Relaxed structures: GaAl2B3N6

In GaAl2B3N6, one B atom in 12 (site 2 of 3) was replaced by Si, Ge or Hg. All runs used one cell of 48 atoms, in which the atoms and the lattice relaxed.

GaAl2B3N6 (P3m1), relaxed in r2SCAN+rVV10:
{"group": "P3m1", "cell": {"a": 2.856, "c": 14.095}, "sites": [["Al", "1a", 0, 0, 0.5103], ["Al", "1a", 0, 0, 0.8397], ["B", "1a", 0, 0, 0.146], ["B", "1c", "2/3", "1/3", 0.6683], ["B", "1c", "2/3", "1/3", 0.9981], ["Ga", "1c", "2/3", "1/3", 0.3201], ["N", "1a", 0, 0, 0.0366], ["N", "1a", 0, 0, 0.3797], ["N", "1a", 0, 0, 0.7066], ["N", "1c", "2/3", "1/3", 0.1829], ["N", "1c", "2/3", "1/3", 0.5611], ["N", "1c", "2/3", "1/3", 0.8908]]}

Si substituting for B (site 2 of 3) in GaAl2B3N6 (P3m1), 1 in 12, spin-polarized, relaxed in r2SCAN:
{"group": "P3m1", "cell": {"a": 5.758, "c": 14.202}, "sites": [["Al", "1a", 0, 0, 0.1615], ["Al", "1a", 0, 0, 0.4799], ["Al", "3d", 0, 0.5, 0.4903], ["Al", "3d", 0.0007, 0.5004, 0.1612], ["B", "1b", "1/3", "2/3", 0.0034], ["B", "1b", "1/3", "2/3", 0.3327], ["B", "3d", 0.3356, 0.1678, 0.0052], ["B", "3d", 0.3381, 0.169, 0.3314], ["B", "3d", 0.5067, 0.0133, 0.8562], ["Ga", "1b", "1/3", "2/3", 0.6809], ["Ga", "3d", 0.3237, 0.1619, 0.6765], ["N", "1a", 0, 0, 0.2936], ["N", "1a", 0, 0, 0.6074], ["N", "1a", 0, 0, 0.9677], ["N", "1b", "1/3", "2/3", 0.11], ["N", "1b", "1/3", "2/3", 0.4393], ["N", "1b", "1/3", "2/3", 0.818], ["N", "3d", 0, 0.5, 0.6212], ["N", "3d", 0.3338, 0.1669, 0.1112], ["N", "3d", 0.3386, 0.1693, 0.4373], ["N", "3d", 0.3629, 0.1814, 0.8189], ["N", "3d", 0.5002, 0.0003, 0.2932], ["N", "3d", 0.5007, 0.0014, 0.9656], ["Si", "1a", 0, 0, 0.8411]]}

Si substituting for B (site 2 of 3) in GaAl2B3N6 (P3m1), 1 in 12, spin-polarized, relaxed in PBEsol:
{"group": "P3m1", "cell": {"a": 5.748, "c": 14.235}, "sites": [["Al", "1a", 0, 0, 0.1615], ["Al", "1a", 0, 0, 0.4804], ["Al", "3d", 0.0001, 0.5001, 0.4907], ["Al", "3d", 0.0009, 0.5004, 0.1614], ["B", "1b", "1/3", "2/3", 0.0027], ["B", "1b", "1/3", "2/3", 0.3322], ["B", "3d", 0.3364, 0.1682, 0.0045], ["B", "3d", 0.3377, 0.1688, 0.3309], ["B", "3d", 0.5068, 0.0137, 0.8561], ["Ga", "1b", "1/3", "2/3", 0.6821], ["Ga", "3d", 0.3244, 0.1622, 0.6772], ["N", "1a", 0, 0, 0.294], ["N", "1a", 0, 0, 0.6084], ["N", "1a", 0, 0, 0.9681], ["N", "1b", "1/3", "2/3", 0.1091], ["N", "1b", "1/3", "2/3", 0.4386], ["N", "1b", "1/3", "2/3", 0.8189], ["N", "3d", 0.0003, 0.5002, 0.6215], ["N", "3d", 0.334, 0.167, 0.1104], ["N", "3d", 0.3387, 0.1694, 0.4367], ["N", "3d", 0.3643, 0.1821, 0.819], ["N", "3d", 0.5, 0.0001, 0.2936], ["N", "3d", 0.5008, 0.0017, 0.9654], ["Si", "1a", 0, 0, 0.8422]]}

Ge substituting for B (site 2 of 3) in GaAl2B3N6 (P3m1), 1 in 12, spin-polarized, relaxed in r2SCAN:
{"group": "P3m1", "cell": {"a": 5.797, "c": 14.174}, "sites": [["Al", "1a", 0, 0, 0.1611], ["Al", "1a", 0, 0, 0.4839], ["Al", "3d", 0.0004, 0.5002, 0.4889], ["Al", "3d", 0.0011, 0.5006, 0.1613], ["B", "1b", "1/3", "2/3", 0.0026], ["B", "1b", "1/3", "2/3", 0.3325], ["B", "3d", 0.3353, 0.1677, 0.3319], ["B", "3d", 0.3356, 0.1678, 0.0061], ["B", "3d", 0.5111, 0.0223, 0.8553], ["Ga", "1b", "1/3", "2/3", 0.6802], ["Ga", "3d", 0.3317, 0.1658, 0.6759], ["Ge", "1a", 0, 0, 0.8393], ["N", "1a", 0, 0, 0.2938], ["N", "1a", 0, 0, 0.6137], ["N", "1a", 0, 0, 0.9721], ["N", "1b", "1/3", "2/3", 0.1099], ["N", "1b", "1/3", "2/3", 0.439], ["N", "1b", "1/3", "2/3", 0.8164], ["N", "3d", 0.0003, 0.5002, 0.2937], ["N", "3d", 0.0014, 0.5007, 0.6195], ["N", "3d", 0.3348, 0.1674, 0.1123], ["N", "3d", 0.3358, 0.1679, 0.4382], ["N", "3d", 0.3798, 0.1899, 0.8167], ["N", "3d", 0.5013, 0.0025, 0.9653]]}

Ge substituting for B (site 2 of 3) in GaAl2B3N6 (P3m1), 1 in 12, spin-polarized, relaxed in PBEsol:
{"group": "P3m1", "cell": {"a": 5.786, "c": 14.207}, "sites": [["Al", "1a", 0, 0, 0.1612], ["Al", "1a", 0, 0, 0.4845], ["Al", "3d", 0.0005, 0.5002, 0.4892], ["Al", "3d", 0.0013, 0.5006, 0.1615], ["B", "1b", "1/3", "2/3", 0.0019], ["B", "1b", "1/3", "2/3", 0.3321], ["B", "3d", 0.3351, 0.1675, 0.3314], ["B", "3d", 0.3358, 0.1679, 0.0054], ["B", "3d", 0.5105, 0.0209, 0.8552], ["Ga", "1b", "1/3", "2/3", 0.6811], ["Ga", "3d", 0.3321, 0.166, 0.6766], ["Ge", "1a", 0, 0, 0.8399], ["N", "1a", 0, 0, 0.2942], ["N", "1a", 0, 0, 0.6144], ["N", "1a", 0, 0, 0.9725], ["N", "1b", "1/3", "2/3", 0.109], ["N", "1b", "1/3", "2/3", 0.4384], ["N", "1b", "1/3", "2/3", 0.8174], ["N", "3d", 0.0004, 0.5002, 0.2941], ["N", "3d", 0.0018, 0.5009, 0.6198], ["N", "3d", 0.335, 0.1675, 0.1115], ["N", "3d", 0.3358, 0.1679, 0.4377], ["N", "3d", 0.3806, 0.1903, 0.8169], ["N", "3d", 0.5012, 0.0025, 0.9651]]}

Ge substituting for B (site 2 of 3) in GaAl2B3N6 (P3m1), 1 in 12, spin-polarized, relaxed in r2SCAN+rVV10:
{"group": "P3m1", "cell": {"a": 5.787, "c": 14.164}, "sites": [["Al", "1a", 0, 0, 0.1612], ["Al", "1a", 0, 0, 0.4838], ["Al", "3d", 0.0004, 0.5002, 0.489], ["Al", "3d", 0.0012, 0.5006, 0.1614], ["B", "1b", "1/3", "2/3", 0.0025], ["B", "1b", "1/3", "2/3", 0.3325], ["B", "3d", 0.3354, 0.1677, 0.3318], ["B", "3d", 0.3356, 0.1678, 0.006], ["B", "3d", 0.5108, 0.0216, 0.8552], ["Ga", "1b", "1/3", "2/3", 0.6803], ["Ga", "3d", 0.3315, 0.1657, 0.676], ["Ge", "1a", 0, 0, 0.8392], ["N", "1a", 0, 0, 0.2939], ["N", "1a", 0, 0, 0.6134], ["N", "1a", 0, 0, 0.972], ["N", "1b", "1/3", "2/3", 0.1099], ["N", "1b", "1/3", "2/3", 0.4391], ["N", "1b", "1/3", "2/3", 0.8165], ["N", "3d", 0.0003, 0.5001, 0.2938], ["N", "3d", 0.0015, 0.5007, 0.6196], ["N", "3d", 0.3348, 0.1674, 0.1123], ["N", "3d", 0.336, 0.168, 0.4382], ["N", "3d", 0.3796, 0.1898, 0.8166], ["N", "3d", 0.5012, 0.0024, 0.9653]]}
